Relaxed structures: Y2Pt4Al3Ge

One point defect at a time was put into Y2Pt4Al3Ge: Al vacancy (4-fold site); Pt vacancy (site 1 of 3); Al-on-Pt antisite (site 2 of 3). The perfect cell has 30 atoms. Its lattice was held, and the atoms relaxed.

Y2Pt4Al3Ge (P-4m2), relaxed in r2SCAN+SOC:
{"group": "P-4m2", "cell": {"a": 4.149, "c": 10.509}, "sites": [["Al", "1c", 0.5, 0.5, 0.5], ["Al", "2g", 0, 0.5, 0.8673], ["Ge", "1d", 0, 0, 0.5], ["Pt", "1a", 0, 0, 0], ["Pt", "1b", 0.5, 0.5, 0], ["Pt", "2g", 0, 0.5, 0.6364], ["Y", "2g", 0, 0.5, 0.2554]]}

A neutral Al vacancy (4-fold site) in Y2Pt4Al3Ge (P-4m2), 30-atom cell, relaxed in r2SCAN:
{"group": "C222", "cell": {"a": 5.883, "b": 17.648, "c": 10.493}, "sites": [["Al", "4h", 0, 0.1681, 0.5], ["Al", "4k", 0.25, 0.25, 0.8699], ["Al", "8l", 0.2498, 0.4178, 0.1355], ["Ge", "2d", 0, 0, 0.5], ["Ge", "4h", 0, 0.3339, 0.5], ["Pt", "2a", 0, 0, 0], ["Pt", "2b", 0, 0.5, 0], ["Pt", "4g", 0, 0.1653, 0], ["Pt", "4g", 0, 0.3347, 0], ["Pt", "4k", 0.25, 0.25, 0.6384], ["Pt", "8l", 0.2442, 0.4178, 0.3676], ["Y", "4k", 0.25, 0.25, 0.2554], ["Y", "8l", 0.2488, 0.4185, 0.7355]]}

A neutral Al vacancy (4-fold site) in Y2Pt4Al3Ge (P-4m2), 30-atom cell, relaxed in PBEsol:
{"group": "C222", "cell": {"a": 5.841, "b": 17.524, "c": 10.486}, "sites": [["Al", "4h", 0, 0.1652, 0.5], ["Al", "4k", 0.25, 0.25, 0.8669], ["Al", "8l", 0.2495, 0.4172, 0.136], ["Ge", "2d", 0, 0, 0.5], ["Ge", "4h", 0, 0.3346, 0.5], ["Pt", "2a", 0, 0, 0], ["Pt", "2b", 0, 0.5, 0], ["Pt", "4g", 0, 0.166, 0], ["Pt", "4g", 0, 0.3341, 0], ["Pt", "4k", 0.25, 0.25, 0.6353], ["Pt", "8l", 0.2384, 0.4201, 0.3677], ["Y", "4k", 0.25, 0.25, 0.2574], ["Y", "8l", 0.2493, 0.0818, 0.7392]]}

A neutral Pt vacancy (site 1 of 3) in Y2Pt4Al3Ge (P-4m2), 30-atom cell, relaxed in r2SCAN:
{"group": "C222", "cell": {"a": 5.883, "b": 17.648, "c": 10.493}, "sites": [["Al", "2c", 0, 0.5, 0.5], ["Al", "4h", 0, 0.1628, 0.5], ["Al", "4k", 0.25, 0.25, 0.8654], ["Al", "8l", 0.2301, 0.0799, 0.118], ["Ge", "2d", 0, 0, 0.5], ["Ge", "4h", 0, 0.3368, 0.5], ["Pt", "2b", 0, 0.5, 0], ["Pt", "4g", 0, 0.1706, 0], ["Pt", "4g", 0, 0.3349, 0], ["Pt", "4k", 0.25, 0.25, 0.6314], ["Pt", "8l", 0.2462, 0.0813, 0.3542], ["Y", "4k", 0.25, 0.25, 0.2562], ["Y", "8l", 0.2344, 0.4146, 0.7489]]}

A neutral Pt vacancy (site 1 of 3) in Y2Pt4Al3Ge (P-4m2), 30-atom cell, relaxed in PBEsol:
{"group": "C222", "cell": {"a": 5.841, "b": 17.524, "c": 10.486}, "sites": [["Al", "2c", 0, 0.5, 0.5], ["Al", "4h", 0, 0.1628, 0.5], ["Al", "4k", 0.25, 0.25, 0.8643], ["Al", "8l", 0.2221, 0.0779, 0.1173], ["Ge", "2d", 0, 0, 0.5], ["Ge", "4h", 0, 0.3368, 0.5], ["Pt", "2b", 0, 0.5, 0], ["Pt", "4g", 0, 0.1717, 0], ["Pt", "4g", 0, 0.336, 0], ["Pt", "4k", 0.25, 0.25, 0.6316], ["Pt", "8l", 0.246, 0.0813, 0.3534], ["Y", "4k", 0.25, 0.25, 0.255], ["Y", "8l", 0.231, 0.4144, 0.7486]]}

A neutral Al-on-Pt antisite (site 2 of 3) in Y2Pt4Al3Ge (P-4m2), 30-atom cell, relaxed in r2SCAN:
{"group": "C222", "cell": {"a": 5.883, "b": 17.648, "c": 10.493}, "sites": [["Al", "2b", 0, 0.5, 0], ["Al", "2c", 0, 0.5, 0.5], ["Al", "4h", 0, 0.1704, 0.5], ["Al", "4k", 0.25, 0.25, 0.8765], ["Al", "8l", 0.2371, 0.0833, 0.1395], ["Ge", "2d", 0, 0, 0.5], ["Ge", "4h", 0, 0.3305, 0.5], ["Pt", "2a", 0, 0, 0], ["Pt", "4g", 0, 0.1643, 0], ["Pt", "4g", 0, 0.3403, 0], ["Pt", "4k", 0.25, 0.25, 0.6433], ["Pt", "8l", 0.2477, 0.0852, 0.3695], ["Y", "4k", 0.25, 0.25, 0.2475], ["Y", "8l", 0.2437, 0.4161, 0.7438]]}

A neutral Al-on-Pt antisite (site 2 of 3) in Y2Pt4Al3Ge (P-4m2), 30-atom cell, relaxed in PBEsol:
{"group": "C222", "cell": {"a": 5.841, "b": 17.524, "c": 10.486}, "sites": [["Al", "2b", 0, 0.5, 0], ["Al", "2c", 0, 0.5, 0.5], ["Al", "4h", 0, 0.1703, 0.5], ["Al", "4k", 0.25, 0.25, 0.8752], ["Al", "8l", 0.2374, 0.0833, 0.1403], ["Ge", "2d", 0, 0, 0.5], ["Ge", "4h", 0, 0.3305, 0.5], ["Pt", "2a", 0, 0, 0], ["Pt", "4g", 0, 0.1642, 0], ["Pt", "4g", 0, 0.34, 0], ["Pt", "4k", 0.25, 0.25, 0.6432], ["Pt", "8l", 0.2478, 0.0852, 0.3693], ["Y", "4k", 0.25, 0.25, 0.2475], ["Y", "8l", 0.2442, 0.416, 0.7433]]}

A neutral Al-on-Pt antisite (site 2 of 3) in Y2Pt4Al3Ge (P-4m2), 30-atom cell, relaxed in r2SCAN+SOC:
{"group": "C222", "cell": {"a": 5.868, "b": 17.603, "c": 10.509}, "sites": [["Al", "2b", 0, 0.5, 0], ["Al", "2c", 0, 0.5, 0.5], ["Al", "4h", 0, 0.1701, 0.5], ["Al", "4k", 0.25, 0.25, 0.8755], ["Al", "8l", 0.2375, 0.0834, 0.1396], ["Ge", "2d", 0, 0, 0.5], ["Ge", "4h", 0, 0.3306, 0.5], ["Pt", "2a", 0, 0, 0], ["Pt", "4g", 0, 0.1643, 0], ["Pt", "4g", 0, 0.3399, 0], ["Pt", "4k", 0.25, 0.25, 0.6427], ["Pt", "8l", 0.2478, 0.0851, 0.3691], ["Y", "4k", 0.25, 0.25, 0.2476], ["Y", "8l", 0.2438, 0.4161, 0.7439]]}
